Sc4Zr (I4/m)

The starting structure is a calculated one from the Alexandria database (agm003193826).

r2SCAN: meta-GGA DFT (our DFT code), gave the structure
HSE06: hybrid DFT (our DFT code), relaxed for itself

Computing times, on virtual CPUs of a shared AMD EPYC server
Method | k-points | One run
r2SCAN (our DFT code) | 9×9×9 | 50 s on 1 CPU
r2SCAN+D3(BJ)+SOC (our DFT code) | 9×9×9 | 1.7 min on 1 CPU
HSE06 (our DFT code) | 7×7×7 | 41 s on 4 CPUs
HISS (our DFT code) | 7×7×7 | 42 s on 4 CPUs
One run is the wall time to compute the 5-atom cell from scratch, at fixed geometry with those k-points, plus any analysis of its bands, orbitals and charges, which differs between methods.

The plasma energy is the unscreened one, from the bands' slopes on the Fermi surface, which was sampled on a fine grid of its own, and not on the k-mesh. It is not the plasmon's energy, which is shifted by transitions between bands. Among metals that have been measured, Drude fits to optical data mostly come within 10% of such values for simple and noble metals. They are up to about 40% lower for transition metals and their compounds, and lower still for strongly correlated ones. The mean over directions is a root mean square. The resistivity is only the part that phonons cause in a perfect, ordered crystal, by the Boltzmann equation with harmonic phonons and no thermal expansion. In tests, half of 74 compounds measured 1.1 to 2 times r2SCAN's value, or 1.2 to 2.1 times PBEsol's, in part from their defects. A quarter measured more, carbides often several times as much, and a few about a third less than was computed. With a mean free path under about 3 nm a real metal's resistivity begins to saturate. That is left out, and may be why PBEsol puts titanium's and vanadium's about 25% high. Vanadium's is 60% high in r2SCAN, which makes its coupling too strong. The mean over directions is the inverse of the mean conductivity, and is near a polycrystal's value. HSE06 tends to make a metal's bands too wide and its moments too large, so a GGA is often nearer to measurement.

Method | Formation energy (eV/atom) | Volume per atom (Å³) | Resistivity from phonons at 300 K (mean over directions), in μΩ cm | Drude plasma energy (mean over directions), in eV
r2SCAN | 0.037 | 24.40 | 105.2 | 2.43
HSE06 | 0.047 | 24.76 | n/a | n/a

It has no band gap in r2SCAN, and the states at the Fermi level are mainly Sc d. It has none in HSE06 or HISS either. PBEsol in our DFT code disagrees on the resistivity from phonons at 300 K (mean over directions), giving 69.3 μΩ cm. Local-orbital LDA in the program SIESTA disagrees on the volume per atom, giving 22.10 Å³.

At 0 K, r2SCAN finds no imaginary vibration in a supercell of 135 atoms. In r2SCAN it is unstable against its elements.

data_Sc4Zr
_symmetry_space_group_name_H-M 'I4/m'
_symmetry_Int_Tables_number 87
_cell_length_a 7.296
_cell_length_b 7.296
_cell_length_c 4.584
_cell_angle_alpha 90
_cell_angle_beta 90
_cell_angle_gamma 90
loop_
_atom_site_label
_atom_site_fract_x
_atom_site_fract_y
_atom_site_fract_z
Sc1 0.207 0.3973 0
Zr1 0 0 0